Relaxed structures: Ga6AlP7

In Ga6AlP7, one P atom in 14 (site 4 of 4) was replaced by Si or Se. All runs used one cell of 28 atoms, in which the atoms and the lattice relaxed.

Ga6AlP7 (Imm2), relaxed in r2SCAN (our DFT code):
{"group": "Imm2", "cell": {"a": 3.858, "b": 27.005, "c": 5.455}, "sites": [["Al", "2b", 0, 0.5, 0.9994], ["Ga", "4d", 0, 0.0717, 0], ["Ga", "4d", 0, 0.2143, 0], ["Ga", "4d", 0, 0.357, 0.0002], ["P", "2a", 0, 0, 0.2493], ["P", "4d", 0, 0.143, 0.2504], ["P", "4d", 0, 0.2856, 0.2502], ["P", "4d", 0, 0.4284, 0.2499]]}

Ga6AlP7 (Imm2), relaxed in PBEsol (our DFT code):
{"group": "Imm2", "cell": {"a": 3.85, "b": 26.944, "c": 5.443}, "sites": [["Al", "2a", 0, 0, 0.9996], ["Ga", "4d", 0, 0.1431, 0.0001], ["Ga", "4d", 0, 0.2857, 0], ["Ga", "4d", 0, 0.4283, 0], ["P", "2b", 0, 0.5, 0.2487], ["P", "4d", 0, 0.0717, 0.2501], ["P", "4d", 0, 0.2144, 0.2502], ["P", "4d", 0, 0.357, 0.2505]]}

Ga6AlP7 (Imm2), relaxed in r2SCAN+D4+SOC (our DFT code):
{"group": "Imm2", "cell": {"a": 3.844, "b": 26.902, "c": 5.434}, "sites": [["Al", "2b", 0, 0.5, 0.9995], ["Ga", "4d", 0, 0.0717, 0], ["Ga", "4d", 0, 0.2143, 0], ["Ga", "4d", 0, 0.3569, 0.0002], ["P", "2a", 0, 0, 0.2492], ["P", "4d", 0, 0.143, 0.2504], ["P", "4d", 0, 0.2856, 0.2502], ["P", "4d", 0, 0.4284, 0.2499]]}

Ga6AlP7 (Imm2), relaxed in HSE06 (our DFT code):
{"group": "Imm2", "cell": {"a": 3.866, "b": 27.061, "c": 5.467}, "sites": [["Al", "2a", 0, 0, 0.9997], ["Ga", "4d", 0, 0.1429, 0.0001], ["Ga", "4d", 0, 0.2857, 0.9999], ["Ga", "4d", 0, 0.4284, 0], ["P", "2b", 0, 0.5, 0.2503], ["P", "4d", 0, 0.0714, 0.2497], ["P", "4d", 0, 0.2143, 0.25], ["P", "4d", 0, 0.3571, 0.2502]]}

Ga6AlP7 (Imm2), relaxed in AM05 (SIESTA):
{"group": "Imm2", "cell": {"a": 3.871, "b": 27.094, "c": 5.473}, "sites": [["Al", "2b", 0, 0.5, 0.0007], ["Ga", "4d", 0, 0.0716, 0.0002], ["Ga", "4d", 0, 0.2143, 0], ["Ga", "4d", 0, 0.357, 0.9998], ["P", "2a", 0, 0, 0.75], ["P", "4d", 0, 0.1429, 0.7497], ["P", "4d", 0, 0.2856, 0.7499], ["P", "4d", 0, 0.4285, 0.7504]]}

Si substituting for P (site 4 of 4) in Ga6AlP7 (Imm2), 1 in 14, relaxed in r2SCAN (our DFT code):
28
Lattice="3.8539 0 -5.4705 -3.8536 0 -5.4703 1.9268 13.5835 2.7352" pbc="T T T"
P 0 0 -9.595
Al -1.893 0 -8.147
Al 1.893 0 -8.145
P -1.917 1.971 -6.839
P 1.918 1.977 -6.84
P 1.927 5.834 -6.846
P 1.927 9.698 -6.842
Ga 0 5.848 -5.477
Ga -0.005 9.696 -5.48
Ga 0 1.978 -5.433
Si 0 0 -4.136
P 0 3.932 -4.115
P 3.854 3.885 -4.107
P 3.854 7.75 -4.111
P 0 7.771 -4.11
P 0.009 11.613 -4.104
P 3.844 11.607 -4.105
Ga -1.922 3.9 -2.743
Ga 1.922 3.887 -2.744
Ga 1.926 7.735 -2.742
Ga -1.926 7.767 -2.741
Ga -1.927 11.63 -2.741
Ga 1.927 11.605 -2.698
P 1.927 5.812 -1.375
P 1.927 9.652 -1.38
Ga 0 1.954 -0.006
Ga 0.001 5.817 -0.006
Ga 0.005 9.683 -0.008

Si substituting for P (site 4 of 4) in Ga6AlP7 (Imm2), 1 in 14, relaxed in PBEsol (our DFT code):
28
Lattice="3.842 0 -5.4575 -3.8428 0 -5.458 1.9214 13.5569 2.729" pbc="T T T"
P 0 0 -9.576
Al -1.889 0 -8.127
Al 1.888 0 -8.126
P -1.91 1.969 -6.822
P 1.91 1.976 -6.823
P 1.921 5.823 -6.831
P 1.921 9.68 -6.826
Ga -0.001 5.84 -5.464
Ga -0.006 9.678 -5.467
Ga -0.001 1.978 -5.42
Si 0 0 -4.128
P 0 3.927 -4.106
P 3.842 3.877 -4.097
P 3.842 7.734 -4.102
P 0 7.758 -4.101
P 0.011 11.587 -4.093
P 3.831 11.581 -4.094
Ga -1.916 3.893 -2.737
Ga 1.915 3.879 -2.738
Ga 1.92 7.717 -2.735
Ga -1.921 7.753 -2.734
Ga -1.921 11.608 -2.736
Ga 1.921 11.578 -2.691
P 1.921 5.799 -1.372
P 1.921 9.63 -1.377
Ga 0 1.949 -0.007
Ga 0.001 5.804 -0.005
Ga 0.005 9.664 -0.008

Si substituting for P (site 4 of 4) in Ga6AlP7 (Imm2), 1 in 14, relaxed in r2SCAN+D4+SOC (our DFT code):
28
Lattice="3.8384 0 -5.4498 -3.838 0 -5.4495 1.919 13.533 2.7247" pbc="T T T"
P 0 0 -9.559
Al -1.885 0 -8.115
Al 1.886 0 -8.113
P -1.909 1.964 -6.813
P 1.91 1.971 -6.814
P 1.919 5.813 -6.82
P 1.919 9.662 -6.816
Ga 0 5.828 -5.457
Ga -0.005 9.66 -5.459
Ga 0.001 1.973 -5.412
Si -0.001 0 -4.121
P 0 3.919 -4.099
P 3.838 3.871 -4.092
P 0 7.743 -4.094
P 3.838 7.72 -4.095
P 0.01 11.569 -4.088
P 3.829 11.562 -4.089
Ga -1.914 3.887 -2.733
Ga 1.914 3.873 -2.734
Ga -1.918 7.738 -2.731
Ga 1.919 7.705 -2.732
Ga -1.919 11.586 -2.73
Ga 1.92 11.56 -2.687
P 1.919 5.79 -1.37
P 1.919 9.614 -1.374
Ga 0 1.947 -0.006
Ga 0.001 5.795 -0.006
Ga 0.005 9.646 -0.008

Si substituting for P (site 4 of 4) in Ga6AlP7 (Imm2), 1 in 14, relaxed in HSE06 (our DFT code):
28
Lattice="3.8613 0 -5.4834 -3.861 0 -5.4832 1.9305 13.6125 2.7416" pbc="T T T"
P 0 0 -9.612
Al -1.895 0 -8.163
Al 1.896 0 -8.161
P -1.922 1.971 -6.856
P 1.923 1.977 -6.857
P 1.931 5.845 -6.863
P 1.931 9.72 -6.859
Ga 0 5.862 -5.491
Ga -0.005 9.719 -5.493
Ga 0 1.983 -5.448
Si -0.001 0 -4.143
P 0 3.94 -4.125
P 3.861 3.893 -4.118
P 0 7.789 -4.12
P 3.861 7.768 -4.121
P 0.008 11.642 -4.114
P 3.853 11.636 -4.116
Ga -1.926 3.906 -2.75
Ga 1.926 3.893 -2.752
Ga -1.93 7.783 -2.748
Ga 1.93 7.751 -2.749
Ga 1.931 11.629 -2.706
Ga -1.93 11.658 -2.746
P 1.931 5.823 -1.379
P 1.931 9.672 -1.383
Ga 0 1.955 -0.005
Ga 0.001 5.83 -0.006
Ga 0.005 9.706 -0.009

Si substituting for P (site 4 of 4) in Ga6AlP7 (Imm2), 1 in 14, relaxed in AM05 (SIESTA):
28
Lattice="3.865 0 -5.4872 -3.8651 0 -5.4872 1.9325 13.63 2.7436" pbc="T T T"
P 0 0 -9.62
Al -1.901 0 -8.175
Al 1.9 0 -8.173
P -1.921 1.973 -6.861
P 1.921 1.979 -6.862
P 1.932 5.853 -6.867
P 1.932 9.733 -6.864
Ga 0 5.868 -5.493
Ga -0.005 9.732 -5.496
Ga 0 1.982 -5.448
Si -0.001 0 -4.144
P 0 3.944 -4.128
P 3.865 3.897 -4.121
P 0.001 7.799 -4.123
P 3.865 7.777 -4.124
P 0.012 11.657 -4.117
P 3.853 11.651 -4.118
Ga -1.927 3.911 -2.751
Ga 1.927 3.898 -2.752
Ga -1.933 11.673 -2.751
Ga -1.932 7.794 -2.749
Ga 1.932 7.762 -2.749
Ga 1.932 11.648 -2.704
P 1.933 5.831 -1.38
P 1.933 9.686 -1.384
Ga 0 1.957 -0.008
Ga 0.001 5.836 -0.005
Ga 0.005 9.719 -0.007

Se substituting for P (site 4 of 4) in Ga6AlP7 (Imm2), 1 in 14, relaxed in r2SCAN (our DFT code):
28
Lattice="3.8652 0 -5.488 -3.8591 0 -5.4836 1.9295 13.5396 2.7418" pbc="T T T"
P 0.005 0 -9.617
Al -1.829 0 -8.154
Al 1.839 0 -8.154
Ga 1.931 3.901 -8.227
Ga 1.935 7.736 -8.228
Ga 1.938 11.582 -8.22
P -1.944 1.954 -6.866
P 1.952 1.958 -6.869
P 1.933 5.814 -6.85
P 1.934 9.662 -6.849
Ga 0.005 2.121 -5.592
Ga 3.867 1.957 -5.478
Ga 0.003 5.826 -5.489
Ga 3.864 5.804 -5.487
Ga 0.009 9.646 -5.483
Ga 3.861 9.638 -5.485
Se 0.001 0 -4.117
P 0.002 3.912 -4.096
P 3.864 3.878 -4.107
P 0.001 7.739 -4.104
P 3.862 7.726 -4.108
P -0.014 11.586 -4.124
P 3.881 11.582 -4.127
Ga 1.935 11.419 -2.85
Ga 1.939 3.893 -2.742
Ga 1.933 7.714 -2.747
P 1.931 5.801 -1.362
P 1.931 9.627 -1.354

Se substituting for P (site 4 of 4) in Ga6AlP7 (Imm2), 1 in 14, relaxed in PBEsol (our DFT code):
28
Lattice="3.8594 0 -5.4593 -3.8544 0 -5.4557 1.9272 13.5413 2.7279" pbc="T T T"
P 0.004 0 -9.581
Ga 1.925 3.902 -8.186
Ga 1.933 11.58 -8.178
Al -1.824 0 -8.113
Al 1.833 0 -8.115
P -1.942 1.956 -6.828
P 1.948 1.961 -6.833
P 1.929 5.815 -6.817
P 1.93 9.661 -6.817
Ga 0.005 2.116 -5.547
Ga 0.003 5.831 -5.459
Ga 0.011 9.649 -5.455
Ga 3.852 9.639 -5.458
Ga 3.861 1.961 -5.45
Se 0.001 0 -4.102
P 0.002 3.921 -4.072
P 3.857 3.88 -4.089
P 0.002 7.742 -4.083
P 3.856 7.726 -4.089
P -0.014 11.586 -4.1
P 3.876 11.58 -4.105
Ga 1.932 11.425 -2.82
Ga 1.938 3.892 -2.727
Ga -1.929 7.736 -2.729
Ga 1.93 7.71 -2.731
P 1.929 5.8 -1.355
P 1.929 9.621 -1.344
Ga -0.001 5.805 -0.001

Se substituting for P (site 4 of 4) in Ga6AlP7 (Imm2), 1 in 14, relaxed in r2SCAN+D4+SOC (our DFT code):
28
Lattice="3.8463 0 -5.4659 -3.843 0 -5.4635 1.9215 13.4791 2.7318" pbc="T T T"
P 0.003 0 -9.584
Ga 1.92 3.885 -8.193
Ga 1.925 7.701 -8.195
Ga 1.926 11.53 -8.189
Al -1.823 0 -8.124
Al 1.828 0 -8.123
P -1.938 1.946 -6.841
P 1.942 1.949 -6.842
P 1.923 5.788 -6.822
P 1.924 9.619 -6.821
Ga 0.002 2.11 -5.572
Ga 3.847 1.949 -5.458
Ga 0.002 5.799 -5.466
Ga 3.846 5.778 -5.463
Ga 0.007 9.602 -5.461
Ga 3.841 9.594 -5.461
Se 0 0 -4.106
P 0.001 3.893 -4.08
P 3.845 3.86 -4.089
P 0.001 7.703 -4.086
P 3.845 7.691 -4.09
P -0.016 11.533 -4.109
P 3.863 11.53 -4.111
Ga 1.924 11.369 -2.84
Ga 1.929 3.877 -2.729
Ga 1.924 7.681 -2.734
P 1.923 5.776 -1.355
P 1.923 9.587 -1.348

Se substituting for P (site 4 of 4) in Ga6AlP7 (Imm2), 1 in 14, relaxed in HSE06 (our DFT code):
28
Lattice="3.891 0 -5.4852 -3.8803 0 -5.4777 1.9401 13.5406 2.7388" pbc="T T T"
P 0.009 0 -9.605
Ga 1.945 3.895 -8.225
Al -1.827 0 -8.148
Al 1.845 0 -8.149
P -1.952 1.949 -6.854
P 1.966 1.952 -6.859
P 1.947 5.812 -6.846
P 1.949 9.667 -6.845
Ga 0.008 2.1 -5.586
Ga 0.006 5.82 -5.488
Ga 3.885 9.646 -5.486
Ga 0.014 9.652 -5.483
Se 0.002 0 -4.098
P 0.002 3.902 -4.09
P 3.889 3.873 -4.107
P 0.002 7.738 -4.101
P 3.887 7.728 -4.107
P -0.012 11.592 -4.115
P 3.906 11.588 -4.12
Ga 1.948 11.441 -2.847
Ga 1.954 3.889 -2.744
Ga -1.941 7.739 -2.742
Ga 1.946 7.721 -2.749
Ga -1.937 11.59 -2.735
P 1.942 5.802 -1.362
P 1.942 9.639 -1.351
Ga 0.003 1.951 0.004
Ga -0.001 5.802 -0.003

Se substituting for P (site 4 of 4) in Ga6AlP7 (Imm2), 1 in 14, relaxed in AM05 (SIESTA):
28
Lattice="3.8748 0 -5.4947 -3.881 0 -5.499 1.9405 13.6253 2.7495" pbc="T T T"
P -0.005 0 -9.645
Al -1.832 0 -8.167
Al 1.823 0 -8.167
Ga 1.925 3.925 -8.242
Ga 1.932 7.785 -8.244
Ga 1.933 11.655 -8.236
P -1.956 1.964 -6.882
P 1.95 1.968 -6.884
P 1.934 5.85 -6.864
P 1.935 9.722 -6.864
Ga -0.003 2.132 -5.593
Ga 3.873 1.971 -5.487
Ga 3.873 5.84 -5.495
Ga -0.002 5.866 -5.498
Ga 0.004 9.71 -5.492
Ga 3.866 9.701 -5.492
Se 0 0 -4.123
P -0.001 3.943 -4.103
P 3.875 3.904 -4.114
P 0 7.789 -4.113
P 3.874 7.775 -4.115
P -0.016 11.661 -4.133
P 3.891 11.657 -4.134
Ga 1.937 11.494 -2.844
Ga 1.945 3.915 -2.743
Ga 1.938 7.759 -2.748
P 1.941 5.836 -1.363
P 1.94 9.682 -1.354
